Hexagonal ZrCoZn from first principles

The starting structure is a calculated one from the Open Quantum Materials Database.

Method
We optimised the atoms and lattice with plane-wave r2SCAN in our DFT code, keeping the symmetry. We then ran the hybrid HSE06 (our DFT code) on the result. For comparison we relaxed it with PBEsol (our DFT code) and the machine-learned potential MACE-MPA-0.

Computing times, on virtual CPUs of a shared AMD EPYC server
Method | k-points | One run
r2SCAN (our DFT code) | 5×5×9 | 56 s on 1 CPU
r2SCAN (VASP) | 5×5×9 | not given
PBEsol (our DFT code) | 5×5×9 | 30 s on 1 CPU
MVS (VASP) | 5×5×9 | not given
r2SCAN (our DFT code, second run) | 5×5×9 | 31 s on 1 CPU
HSE06 (our DFT code) | 5×5×9 | 71 s on 6 CPUs
MACE-MPA-0 | n/a | under 1 s on 1 CPU
One run is the wall time to compute the 9-atom cell from scratch, at fixed geometry with those k-points, plus any analysis of its bands, orbitals and charges, which differs between methods.

The properties listed below are for a state with no moment on Co. HSE06 tends to make a metal's bands too wide and its moments too large, so a GGA is often nearer to measurement. The density of states is a broadened average over interpolated bands, and can be 20% or more from the value at the Fermi level itself.

Structure
Hexagonal, P-62m (No. 189), with a = 6.866 Å, c = 3.343 Å
Co 1a (0, 0, 0), 2d (1/3, 2/3, 1/2)
Zn 3g (0, 0.7419, 1/2)
Zr 3f (0, 0.4054, 0)

Properties
Property | r2SCAN | HSE06 | PBEsol | MACE-MPA-0
Formation energy (eV/atom) | −0.244 | n/a | −0.340 | −0.332
Volume per atom (Å³) | 15.16 | n/a | 14.86 | 15.62
Bulk modulus (GPa) | n/a | n/a | 153 | 129
Density of states at E_F (states/eV per atom) | 0.90 | 0.57 | 0.90 | n/a
Shear modulus (GPa) | n/a | n/a | 40 | 43
Debye temperature from elasticity (K) | n/a | n/a | 305 | 319
Highest phonon at Γ (cm⁻¹) | n/a | n/a | 252 | 210

It has no band gap in r2SCAN, and the states at the Fermi level are mainly Co d and Zr d. It has none in HSE06 either.

Stability
At 0 K, PBEsol finds no imaginary vibration at the zone centre.